Crystal record: GaAl6As5P2 (R3m)

GaAl6As5P2 was derived from GaAl6As5Sb2 (R3m; itself made from AlAs by substitution) by replacing Sb by P.

Structure relaxed by r2SCAN in our DFT code. Also run on that structure: the hybrid HSE06 (our DFT code).

Computing times, on virtual CPUs of a shared AMD EPYC server
Method | k-points | One run
r2SCAN (our DFT code) | 7×7×7 | 2.6 min on 1 CPU
SCAN+rVV10 (VASP) | 7×7×7 | not given
HSE06 (our DFT code) | 4×4×4 | 51 s on 4 CPUs
One run is the wall time to compute the 14-atom cell from scratch, at fixed geometry with those k-points, plus any analysis of its bands, orbitals and charges, which differs between methods.

The formation energy's elemental references include orthorhombic P. For the thermal conductivity, force constants were fitted to randomly displaced supercells, with k-meshes of their own, for the phonons' Boltzmann equation with three-phonon, four-phonon and isotope scattering. The crystal is perfect, ordered and at its 0 K volume, and conduction and scattering by electrons are left out. With r2SCAN or PBEsol, half of about 90 measured crystals came within a fifth and nine in ten within a factor of 2, not counting the softest and most anharmonic, for which no value is given. A random alloy can conduct several times less than an ordered one, and tens of times less if its masses differ widely. A learned potential lacks long-range dipole forces, and is typically 10 to 25% from DFT.

The crystal is trigonal (R3m). Its primitive cell in extended XYZ format, in Å:
14
Lattice="-3.9725 0 0 1.9863 -3.4403 0 1.9863 1.1468 22.7083" pbc="T T T"
Al 0 0 0.023
Al 0 0 19.437
Al 1.986 -1.147 16.139
Al 0 0 9.734
Al -1.986 -1.147 6.439
Al 0 -2.294 3.32
Ga 0 -2.294 13.033
As 0 0 21.894
As 1.986 -1.147 18.598
As 0 0 12.188
As -1.986 -1.147 8.898
As 0 0 2.479
P 0 -2.294 15.402
P 0 -2.294 5.696

Property | r2SCAN | HSE06
Band gap (eV) | 1.65 | 1.95
Formation energy (eV/atom) | −0.632 | n/a
Volume per atom (Å³) | 22.17 | n/a
Mean lattice thermal conductivity at 300 K (W/(m K)) | 43.5 | n/a

In r2SCAN the gap is indirect; the valence edge is mainly As p; the conduction edge is mainly Al p. PBEsol in our DFT code disagrees on the formation energy, giving −0.452 eV/atom. mBJ in the program VASP has no result, as it failed a test of convergence.

At 0 K, r2SCAN finds no imaginary vibration at the zone centre.